Crystal record: La2CdVO6 (P21/c)

The starting structure is that of La2ZnTiO6 (P21/c), with Ti replaced by V, and Zn replaced by Cd.

VASP relaxed the atoms and the lattice in PBE+U, with PBE PAW potentials (O, V_pv, Cd, La), a 520 eV cutoff, Gaussian smearing of 0.05 eV, U = 3.25 eV on V d and 5×4×3 k-points along the computed cell's own vectors. r2SCAN was run once at that geometry, with no U, from the same starting spins. The spins are collinear and spin–orbit coupling is left out, so no moment has an orbital part. An atom's moment is the part within a sphere round it, so the atoms' moments needn't add up to the cell's. In a test, such moments on V to Ni lay typically 0.2 to 0.4 μB from measured ordered moments. In a test, a search of spin orders like the one below ended with antiparallel spins for three in four known antiferromagnets, and with parallel ones for seven in eight ferromagnets.

Computing times, on virtual CPUs of a shared Intel Xeon server
Method | k-points | Work | Runs | Total CPU time
PBE+U (VASP) | 5×4×3 | 1 cell of 20 atoms, relaxed | 3 | 2.6 h
r2SCAN (VASP) | 5×4×3 | 1 cell of 20 atoms, fixed geometry | 1 | 88 min
A total includes any relaxation, mostly from another method's geometry, and further runs for band edges, spin states, other properties or references, whose cells and meshes can differ.

The PBE+U formation energy is against the pure elements, each relaxed by the same method but with no U on V. It includes the fitted corrections of Wang et al. (2021) that the Materials Project uses: −0.687 eV for each O and −1.700 eV for each V. In a test on known compounds, such values lay typically 0.05 eV per atom from measured enthalpies, and over 0.18 in one case of ten. It doesn't show whether the crystal is stable against other compounds.

Net spin moment of the 20-atom cell: PBE+U gives 2.00 μB, r2SCAN gives 2.00 μB
Formation energy: PBE+U gives −3.013 eV/atom
Volume: PBE+U gives 13.73 Å³ per atom

In PBE+U the state given has parallel spins, and a gap at the computed k-points. Its spins started with sizes of 3 μB on V. The crystal was first relaxed from a start with parallel spins, and one other pattern of signs was then tried at that geometry. The first state is the one given. The other had antiparallel spins that cancel, and lay within 1 meV per atom of V of it, above or below. So small a difference leaves the true order open. The relaxation kept the symmetry of the atoms and their starting spins. Any distortions of under 0.02 Å were then averaged out.

The crystal is monoclinic, P21/c (No. 14), with a = 5.638 Å, b = 5.951 Å, c = 9.901 Å, β = 124.3°. These and the sites are of the conventional cell, and the computed one has 20 atoms.

Element | Site | Position | Spin moment in PBE+U (μB) | Spin moment in r2SCAN (μB)
O | 4e | 0.3912, 0.2826, 0.0683 | 0.00 | 0.00
O | 4e | 0.2728, 0.8276, 0.0487 | −0.03 | −0.04
O | 4e | 0.1566, 0.4502, 0.2698 | 0.00 | 0.01
V | 2b | 1/2, 0, 0 | 1.00 | 0.97
Cd | 2c | 0, 0, 1/2 | 0.00 | 0.01
La | 4e | 0.2631, 0.0595, 0.2493 | 0.00 | 0.00